Relaxed structures: DyLaCdZn

Films of DyLaCdZn with (110) faces were cut to different thicknesses. Each has the bulk's composition, and bare surfaces. The in-plane lattice was held at the bulk's, and all atoms relaxed.

The (110) surface of DyLaCdZn (F-43m), 5.2 Å film, spin-polarized, relaxed in LDA (VASP):
8
Lattice="7.3396 0 0 0 5.1899 0 0 0 15.5947" pbc="T T F"
La 1.879 0 6.306
Cd 7.189 2.595 6.57
Dy 5.467 0 6.659
Zn 3.813 2.595 6.868
Zn 0.144 0 8.727
Dy 1.797 2.595 8.936
Cd 3.52 0 9.025
La 5.549 2.595 9.289
